Relaxed structures: HfZr3Se4Te4

The amount of Sb in HfZr3Se4Te4 was varied, by putting it in place of one Te atom (site 4 of 4) in cells of 48, 24 and 12 atoms. In each cell the atoms and the lattice relaxed.

HfZr3Se4Te4 (Cm), relaxed in rVV10 (our DFT code):
{"group": "Cm", "cell": {"a": 27.05, "b": 3.912, "c": 6.758, "beta": 104.24}, "sites": [["Hf", "2a", 0.4949, 0, 0.5015], ["Se", "2a", 0.0557, 0.5, 0.8868], ["Se", "2a", 0.3134, 0, 0.6472], ["Se", "2a", 0.4363, 0.5, 0.6005], ["Se", "2a", 0.438, 0, 0.1094], ["Te", "2a", 0.0658, 0, 0.4002], ["Te", "2a", 0.1827, 0.5, 0.3463], ["Te", "2a", 0.1834, 0, 0.8535], ["Te", "2a", 0.3243, 0.5, 0.1542], ["Zr", "2a", 0.2548, 0.5, 0.7489], ["Zr", "2a", 0.2549, 0, 0.2595], ["Zr", "2a", 0.4958, 0.5, 0.9921]]}

HfZr3Se4Te4 (Cm), relaxed in optB88-vdW (CP2K):
{"group": "Cm", "cell": {"a": 27.395, "b": 3.898, "c": 6.738, "beta": 104.08}, "sites": [["Hf", "2a", 0.495, 0, 0.5013], ["Se", "2a", 0.0545, 0.5, 0.8853], ["Se", "2a", 0.3126, 0, 0.6465], ["Se", "2a", 0.4375, 0.5, 0.6005], ["Se", "2a", 0.4387, 0, 0.1108], ["Te", "2a", 0.0643, 0, 0.3991], ["Te", "2a", 0.184, 0.5, 0.3476], ["Te", "2a", 0.1847, 0, 0.8544], ["Te", "2a", 0.3233, 0.5, 0.1537], ["Zr", "2a", 0.2549, 0.5, 0.7493], ["Zr", "2a", 0.255, 0, 0.2595], ["Zr", "2a", 0.4955, 0.5, 0.992]]}

Sb substituting for Te (site 4 of 4) in HfZr3Se4Te4 (Cm), 6.25% Sb, relaxed in r2SCAN+D3(BJ) (our DFT code):
48
Lattice="-1.634 7.739 6.4841 1.6327 7.7386 -6.4839 -11.8894 -1.9338 -6.3684" pbc="T T T"
Hf -10.966 3.87 -9.551
Te -6.305 5.804 -9.614
Hf -10.969 7.737 -9.55
Se -9.763 1.936 -8.166
Se -9.761 5.805 -8.166
Se -9.764 9.671 -8.166
Zr -4.844 7.709 -8.013
Te -3.298 9.665 -6.557
Sb -3.257 5.804 -6.546
Zr -11.781 1.935 -6.372
Zr -11.778 5.805 -6.371
Zr -11.783 9.675 -6.372
Se -6.858 3.847 -6.26
Se -6.859 7.762 -6.26
Se -10.628 0 -4.877
Zr -5.649 1.922 -4.854
Se -10.625 3.869 -4.875
Zr -5.643 5.805 -4.9
Se -10.627 7.741 -4.875
Zr -5.65 9.687 -4.854
Se -10.627 11.61 -4.878
Te -0.573 7.73 -4.738
Te -4.139 3.869 -3.302
Te -4.139 7.74 -3.302
Te -4.142 11.621 -3.278
Te -7.932 1.923 -3.106
Hf -12.599 3.87 -3.061
Te -7.928 5.805 -3.123
Hf -12.602 7.743 -3.066
Te -7.933 9.686 -3.105
Se -11.395 5.808 -1.683
Zr -6.471 3.866 -1.568
Zr -6.471 7.744 -1.567
Zr -6.478 11.639 -1.529
Se -1.114 1.936 -1.447
Se -1.112 5.805 -1.445
Se -1.114 9.671 -1.445
Se -1.117 13.543 -1.445
Te -4.931 5.805 -0.085
Te -4.931 9.683 -0.072
Zr -13.417 5.805 0.111
Se -8.47 3.873 0.211
Se -8.47 7.737 0.212
Zr -7.274 5.805 1.625
Te -2.207 11.616 1.746
Te -2.2 3.869 1.754
Te -2.199 7.739 1.753
Te -5.775 7.727 3.207

Sb substituting for Te (site 4 of 4) in HfZr3Se4Te4 (Cm), 6.25% Sb, relaxed in rVV10 (our DFT code):
48
Lattice="-1.6488 7.8137 6.5455 1.6455 7.8129 -6.5454 -11.8778 -1.9509 -6.4006" pbc="T T T"
Te -6.316 5.861 -9.693
Hf -10.942 3.91 -9.606
Hf -10.949 7.814 -9.606
Se -9.71 1.955 -8.204
Se -9.709 5.863 -8.205
Se -9.712 9.766 -8.206
Zr -4.834 7.788 -8.078
Sb -3.208 5.861 -6.592
Te -3.257 9.76 -6.607
Zr -11.769 1.955 -6.405
Zr -11.767 5.861 -6.403
Zr -11.77 9.769 -6.403
Se -6.882 3.886 -6.312
Se -6.883 7.836 -6.312
Se -10.587 0.002 -4.894
Zr -5.643 1.941 -4.891
Se -10.586 3.907 -4.891
Zr -5.64 5.861 -4.934
Se -10.587 7.817 -4.892
Zr -5.645 9.78 -4.891
Se -10.586 11.723 -4.896
Te -0.589 7.802 -4.788
Te -4.106 3.909 -3.315
Te -4.107 7.815 -3.315
Te -4.109 11.733 -3.292
Te -7.958 1.942 -3.125
Hf -12.593 3.909 -3.056
Te -7.956 5.862 -3.145
Hf -12.594 7.818 -3.06
Te -7.96 9.78 -3.124
Se -11.356 5.865 -1.662
Zr -6.475 3.906 -1.568
Zr -6.475 7.818 -1.568
Se -1.146 1.954 -1.464
Se -1.144 5.86 -1.462
Se -1.146 9.764 -1.462
Zr -6.481 11.749 -1.532
Se -1.151 13.673 -1.461
Te -4.904 5.862 -0.071
Te -4.904 9.777 -0.061
Zr -13.416 5.862 0.141
Se -8.509 3.911 0.223
Se -8.509 7.811 0.223
Zr -7.283 5.861 1.652
Te -2.232 3.905 1.767
Te -2.231 7.813 1.767
Te -2.237 11.73 1.758
Te -5.755 7.804 3.254

Sb substituting for Te (site 4 of 4) in HfZr3Se4Te4 (Cm), 6.25% Sb, relaxed in optB88-vdW (CP2K):
48
Lattice="-1.6436 7.7873 6.5232 1.6431 7.7874 -6.5235 -12.0668 -1.9464 -6.4333" pbc="T T T"
Te -6.418 5.842 -9.694
Hf -11.133 3.893 -9.623
Hf -11.136 7.785 -9.624
Se -9.904 1.945 -8.234
Se -9.903 5.84 -8.235
Se -9.904 9.731 -8.236
Zr -4.94 7.769 -8.092
Sb -3.317 5.842 -6.602
Te -3.361 9.726 -6.615
Zr -11.949 1.945 -6.429
Zr -11.948 5.84 -6.428
Zr -11.949 9.735 -6.429
Se -6.979 3.875 -6.324
Se -6.979 7.808 -6.324
Se -10.773 0 -4.92
Zr -5.74 1.938 -4.906
Se -10.77 3.892 -4.92
Zr -5.743 5.842 -4.943
Se -10.772 7.788 -4.919
Zr -5.74 9.746 -4.907
Se -10.771 11.681 -4.921
Te -0.573 7.779 -4.763
Te -4.208 3.897 -3.338
Te -4.208 7.787 -3.338
Te -4.211 11.693 -3.309
Te -8.053 5.842 -3.163
Te -8.055 1.941 -3.149
Hf -12.776 3.892 -3.1
Hf -12.779 7.786 -3.101
Te -8.056 9.743 -3.149
Se -11.546 5.842 -1.713
Zr -6.569 3.895 -1.592
Zr -6.569 7.789 -1.592
Zr -6.583 11.702 -1.568
Se -1.135 1.946 -1.458
Se -1.133 5.84 -1.457
Se -1.134 9.732 -1.457
Se -1.134 13.627 -1.457
Te -5.003 5.842 -0.098
Te -5.004 9.745 -0.091
Zr -13.593 5.839 0.094
Se -8.6 3.898 0.189
Se -8.6 7.785 0.189
Zr -7.377 5.842 1.618
Te -2.215 3.892 1.767
Te -2.214 7.787 1.767
Te -2.216 11.688 1.761
Te -5.854 7.778 3.215

Sb substituting for Te (site 4 of 4) in HfZr3Se4Te4 (Cm), 12.5% Sb, relaxed in r2SCAN+D3(BJ) (our DFT code):
24
Lattice="-1.6377 3.8554 6.4798 1.6345 3.8552 -6.4805 -11.8349 -1.9223 -6.3459" pbc="T T T"
Hf -10.928 3.86 -9.531
Se -9.713 1.936 -8.149
Zr -4.81 3.847 -8.006
Sb -3.209 1.931 -6.528
Zr -11.735 1.931 -6.357
Se -6.822 3.867 -6.251
Se -10.58 0.005 -4.857
Zr -5.61 1.931 -4.862
Se -10.576 3.86 -4.859
Te -0.579 3.843 -4.748
Te -4.103 -0.001 -3.268
Te -4.105 3.865 -3.268
Te -7.898 1.931 -3.097
Hf -12.552 3.86 -3.054
Te -7.911 5.786 -3.108
Se -11.348 1.929 -1.67
Se -1.12 1.926 -1.454
Zr -6.447 3.871 -1.526
Se -1.129 5.782 -1.455
Te -4.896 1.931 -0.051
Zr -13.369 1.933 0.124
Se -8.458 3.85 0.229
Zr -7.251 1.931 1.643
Te -2.215 3.864 1.734

Sb substituting for Te (site 4 of 4) in HfZr3Se4Te4 (Cm), 12.5% Sb, relaxed in rVV10 (our DFT code):
24
Lattice="-1.6519 3.8945 6.5391 1.6475 3.8942 -6.5401 -11.8491 -1.9397 -6.3829" pbc="T T T"
Hf -10.931 3.903 -9.586
Se -9.684 1.96 -8.191
Zr -4.817 3.888 -8.073
Sb -3.173 1.951 -6.581
Zr -11.746 1.951 -6.392
Se -6.862 3.905 -6.306
Se -10.562 0.008 -4.876
Zr -5.621 1.951 -4.903
Se -10.558 3.902 -4.879
Te -0.594 3.881 -4.793
Te -4.085 0.001 -3.287
Te -4.087 3.903 -3.287
Te -7.94 1.95 -3.122
Hf -12.566 3.903 -3.053
Te -7.952 5.845 -3.132
Se -11.332 1.95 -1.653
Se -1.149 1.946 -1.467
Zr -6.468 3.91 -1.534
Se -1.16 5.84 -1.468
Te -4.883 1.952 -0.047
Zr -13.393 1.957 0.15
Se -8.512 3.891 0.234
Zr -7.274 1.951 1.662
Te -2.244 3.904 1.749

Sb substituting for Te (site 4 of 4) in HfZr3Se4Te4 (Cm), 12.5% Sb, relaxed in optB88-vdW (CP2K):
24
Lattice="-1.6484 3.8841 6.5127 1.6462 3.8839 -6.5131 -12.0552 -1.9385 -6.4131" pbc="T T T"
Hf -11.123 3.891 -9.606
Se -9.89 1.948 -8.22
Zr -4.932 3.878 -8.071
Sb -3.291 1.943 -6.579
Zr -11.94 1.944 -6.42
Se -6.97 3.891 -6.308
Se -10.758 0.005 -4.91
Zr -5.737 1.943 -4.905
Se -10.759 3.889 -4.91
Te -0.574 3.877 -4.767
Te -4.198 -0.002 -3.299
Te -4.199 3.889 -3.299
Te -8.055 1.943 -3.14
Hf -12.767 3.887 -3.1
Te -8.06 5.827 -3.148
Se -11.536 1.945 -1.706
Zr -6.579 3.892 -1.558
Se -1.136 1.942 -1.467
Se -1.138 5.826 -1.47
Te -5 1.943 -0.073
Zr -13.587 1.948 0.095
Se -8.617 3.879 0.205
Zr -7.382 1.943 1.633
Te -2.221 3.891 1.746

Sb substituting for Te (site 4 of 4) in HfZr3Se4Te4 (Cm), 25% Sb, relaxed in r2SCAN+D3(BJ) (our DFT code):
12
Lattice="0 3.8337 0 -1.6352 0 6.4358 11.8432 -1.9169 6.3061" pbc="T T T"
Se 1.261 1.917 1.477
Te 3.925 0 3.234
Hf -0.73 1.917 3.264
Se 0.487 0 4.64
Zr 5.39 1.917 4.796
Sb 7.034 0 6.274
Zr -1.543 0 6.42
Se 3.369 1.917 6.537
Zr 4.594 0 7.929
Te 9.609 1.917 8.002
Te 6.124 1.917 9.508
Se 9.067 0 11.282

Sb substituting for Te (site 4 of 4) in HfZr3Se4Te4 (Cm), 25% Sb, relaxed in rVV10 (our DFT code):
12
Lattice="0 3.8772 0 -1.6457 0 6.4819 11.9063 -1.9386 6.3481" pbc="T T T"
Se 1.302 1.939 1.491
Te 3.914 0 3.246
Hf -0.722 1.939 3.3
Se 0.526 0 4.685
Zr 5.402 1.939 4.824
Sb 7.092 0 6.308
Zr -1.545 0 6.474
Se 3.349 1.939 6.576
Zr 4.605 0 7.977
Te 9.649 1.939 8.056
Te 6.168 1.939 9.574
Se 9.095 0 11.361

Sb substituting for Te (site 4 of 4) in HfZr3Se4Te4 (Cm), 25% Sb, relaxed in optB88-vdW (CP2K):
12
Lattice="0 3.8704 0 -1.6495 0 6.463 12.1005 -1.9352 6.3717" pbc="T T T"
Se 1.305 1.935 1.487
Te 4.003 0 3.258
Hf -0.714 1.935 3.284
Se 0.524 0 4.665
Zr 5.489 1.935 4.83
Sb 7.167 0 6.321
Zr -1.538 0 6.45
Se 3.44 1.935 6.579
Zr 4.685 0 7.982
Te 9.868 1.935 8.08
Te 6.247 1.935 9.573
Se 9.306 0 11.358
